Relaxed structures: Sn5Ge2Si5

In Sn5Ge2Si5, one Sn atom in 10 (site 1 of 5) was replaced by Ga, Tl or Pb. All runs used one cell of 24 atoms, in which the atoms and the lattice relaxed.

Sn5Ge2Si5 (P1), relaxed in r2SCAN:
24
Lattice="-0.0016 8.4196 0.0038 2.415 4.2062 -6.9016 -10.8967 2.107 -0.0082" pbc="T T T"
Si 0.521 6.312 -6.254
Si 0.52 10.522 -6.253
Ge -6.062 6.312 -5.931
Ge -6.063 10.522 -5.929
Si -3.76 6.314 -5.153
Si -3.761 10.523 -5.151
Si 0.904 4.206 -4.962
Si 0.903 8.416 -4.96
Si -7.753 6.313 -4.215
Si -7.754 10.523 -4.213
Sn -3.089 4.208 -3.827
Sn -3.09 8.418 -3.825
Ge -0.609 4.209 -2.864
Ge -0.61 8.418 -2.862
Sn -7.413 4.208 -2.771
Sn -7.414 8.418 -2.769
Sn -4.847 4.214 -1.739
Sn -4.848 8.424 -1.737
Si -0.537 2.103 -1.426
Si -0.538 6.313 -1.424
Sn -9.014 4.211 -0.501
Sn -9.015 8.421 -0.5
Sn -4.389 2.108 -0.077
Sn -4.39 6.318 -0.075

Sn5Ge2Si5 (P1), relaxed in PBEsol:
24
Lattice="-0.0033 8.3481 0.0059 2.4075 4.1683 -6.8943 -10.8723 2.0913 -0.0094" pbc="T T T"
Si 0.522 6.257 -6.258
Si 0.521 10.431 -6.255
Ge -6.044 6.258 -5.912
Ge -6.045 10.432 -5.909
Si -3.75 6.259 -5.141
Si -3.752 10.434 -5.138
Si 0.891 4.168 -4.975
Si 0.89 8.342 -4.972
Si -7.749 6.26 -4.222
Si -7.751 10.434 -4.219
Sn -3.052 4.171 -3.814
Sn -3.054 8.345 -3.811
Ge -0.577 4.172 -2.852
Sn -7.423 4.172 -2.767
Sn -7.425 8.346 -2.764
Ge -0.579 8.346 -2.849
Sn -4.85 4.181 -1.763
Sn -4.852 8.355 -1.76
Si -0.544 2.084 -1.416
Si -0.545 6.258 -1.413
Sn -9.007 4.178 -0.49
Sn -9.008 8.352 -0.487
Sn -4.379 2.093 -0.07
Sn -4.381 6.267 -0.067

Ga substituting for Sn (site 1 of 5) in Sn5Ge2Si5 (P1), 1 in 10, relaxed in r2SCAN:
24
Lattice="0.008 8.2451 -0.0072 2.3893 4.1307 -6.8617 -10.9032 2.0509 -0.062" pbc="T T T"
Si 0.504 6.182 -6.229
Si 0.527 10.321 -6.23
Ge -6.103 6.149 -5.918
Ge -6.099 10.342 -5.926
Si -3.805 6.189 -5.157
Si -3.799 10.298 -5.167
Si 0.925 4.13 -4.912
Si 0.91 8.248 -4.924
Si -7.756 6.264 -4.175
Si -7.762 10.214 -4.19
Sn -3.09 4.121 -3.812
Sn -3.098 8.248 -3.789
Ge -0.612 4.128 -2.856
Ga -7.476 8.244 -2.86
Ge -0.614 8.241 -2.857
Sn -7.448 4.115 -2.814
Sn -5.072 8.24 -1.881
Sn -4.899 4.12 -1.765
Si -0.501 2.061 -1.409
Si -0.471 6.185 -1.404
Sn -8.902 8.237 -0.674
Sn -8.992 4.113 -0.525
Sn -4.38 1.998 -0.094
Sn -4.363 6.247 -0.096

Ga substituting for Sn (site 1 of 5) in Sn5Ge2Si5 (P1), 1 in 10, relaxed in PBEsol:
24
Lattice="0.0107 8.2318 -0.0068 2.3848 4.1246 -6.8358 -10.8725 2.044 -0.0605" pbc="T T T"
Si 0.513 6.171 -6.203
Si 0.534 10.306 -6.206
Ge -6.078 6.13 -5.891
Ge -6.071 10.329 -5.903
Si -3.796 6.175 -5.121
Si -3.785 10.279 -5.136
Si 0.92 4.124 -4.905
Si 0.906 8.236 -4.919
Si -7.739 6.248 -4.164
Si -7.744 10.198 -4.185
Sn -3.054 4.11 -3.79
Sn -3.056 8.234 -3.767
Ga -7.468 8.23 -2.859
Sn -7.442 4.104 -2.8
Ge -0.58 4.121 -2.84
Ge -0.577 8.227 -2.841
Sn -5.068 8.23 -1.888
Sn -4.893 4.11 -1.758
Si -0.517 2.058 -1.41
Si -0.484 6.174 -1.405
Sn -8.889 8.222 -0.673
Sn -8.987 4.102 -0.509
Sn -4.361 1.987 -0.082
Sn -4.342 6.246 -0.093

Tl substituting for Sn (site 1 of 5) in Sn5Ge2Si5 (P1), 1 in 10, relaxed in r2SCAN:
24
Lattice="0.0034 8.3763 0.0048 2.3969 4.1851 -6.8872 -10.9545 2.0896 -0.0608" pbc="T T T"
Si 0.474 10.465 -6.257
Si 0.515 6.285 -6.239
Ge -6.105 6.26 -5.952
Ge -6.106 10.474 -5.945
Si -3.809 6.285 -5.152
Si -3.814 10.459 -5.152
Si 0.893 4.167 -4.965
Si 0.902 8.391 -4.96
Si -7.83 6.25 -4.277
Si -7.829 10.486 -4.273
Sn -3.108 4.181 -3.825
Sn -3.105 8.374 -3.791
Ge -0.616 4.187 -2.864
Tl -7.499 8.368 -2.875
Ge -0.609 8.373 -2.865
Sn -7.461 4.178 -2.814
Sn -4.905 4.184 -1.759
Sn -4.972 8.391 -1.771
Si -0.522 2.092 -1.421
Si -0.52 6.281 -1.408
Sn -9.039 8.369 -0.565
Sn -9.053 4.185 -0.536
Sn -4.378 2.083 -0.071
Sn -4.404 6.3 -0.087

Tl substituting for Sn (site 1 of 5) in Sn5Ge2Si5 (P1), 1 in 10, relaxed in PBEsol:
24
Lattice="0.0016 8.3418 0.0076 2.3884 4.1651 -6.8626 -10.9195 2.0833 -0.0596" pbc="T T T"
Si 0.519 6.256 -6.215
Si 0.469 10.421 -6.235
Ge -6.08 6.229 -5.928
Ge -6.083 10.431 -5.918
Si -3.796 6.259 -5.121
Si -3.802 10.413 -5.12
Si 0.884 4.146 -4.954
Si 0.89 8.356 -4.95
Si -7.808 6.223 -4.267
Si -7.811 10.445 -4.263
Sn -3.08 4.162 -3.805
Sn -3.077 8.337 -3.766
Tl -7.5 8.334 -2.871
Sn -7.447 4.161 -2.801
Ge -0.592 4.17 -2.85
Ge -0.584 8.336 -2.848
Sn -4.893 4.167 -1.754
Sn -4.974 8.364 -1.776
Si -0.529 2.082 -1.419
Si -0.527 6.253 -1.402
Sn -9.016 8.335 -0.56
Sn -9.034 4.169 -0.528
Sn -4.362 2.072 -0.062
Sn -4.396 6.284 -0.083

Pb substituting for Sn (site 1 of 5) in Sn5Ge2Si5 (P1), 1 in 10, relaxed in r2SCAN:
24
Lattice="-0.0016 8.4419 0.0026 2.4189 4.2183 -6.9177 -10.9103 2.1125 -0.007" pbc="T T T"
Si 0.529 6.335 -6.266
Si 0.51 10.546 -6.272
Ge -6.067 6.335 -5.946
Ge -6.068 10.546 -5.943
Si -3.763 6.331 -5.162
Si -3.766 10.552 -5.159
Si 0.899 4.213 -4.982
Si 0.909 8.444 -4.977
Si -7.769 6.303 -4.247
Si -7.765 10.579 -4.242
Sn -3.093 4.219 -3.836
Sn -3.086 8.44 -3.838
Ge -0.609 4.219 -2.874
Ge -0.603 8.441 -2.875
Sn -7.422 4.22 -2.779
Pb -7.426 8.44 -2.765
Sn -4.854 4.223 -1.745
Sn -4.808 8.448 -1.72
Si -0.54 2.109 -1.432
Si -0.549 6.33 -1.429
Sn -9.028 4.223 -0.506
Sn -9.054 8.443 -0.466
Sn -4.388 2.125 -0.07
Sn -4.402 6.325 -0.073

Pb substituting for Sn (site 1 of 5) in Sn5Ge2Si5 (P1), 1 in 10, relaxed in PBEsol:
24
Lattice="-0.0034 8.3565 0.0052 2.4139 4.173 -6.9209 -10.8947 2.0935 -0.0074" pbc="T T T"
Si 0.531 6.268 -6.284
Si 0.509 10.438 -6.289
Ge -6.048 6.274 -5.932
Ge -6.052 10.435 -5.927
Si -3.751 6.266 -5.158
Si -3.758 10.444 -5.153
Si 0.889 4.167 -5.007
Si 0.895 8.358 -5
Si -7.771 6.24 -4.265
Si -7.77 10.47 -4.257
Sn -3.054 4.176 -3.826
Sn -3.049 8.354 -3.825
Ge -0.574 4.176 -2.863
Ge -0.571 8.356 -2.862
Sn -7.436 4.177 -2.78
Pb -7.456 8.353 -2.756
Sn -4.86 4.182 -1.776
Sn -4.825 8.364 -1.753
Si -0.545 2.086 -1.419
Si -0.558 6.266 -1.415
Sn -9.025 4.183 -0.499
Sn -9.06 8.36 -0.443
Sn -4.381 2.103 -0.062
Sn -4.399 6.263 -0.063
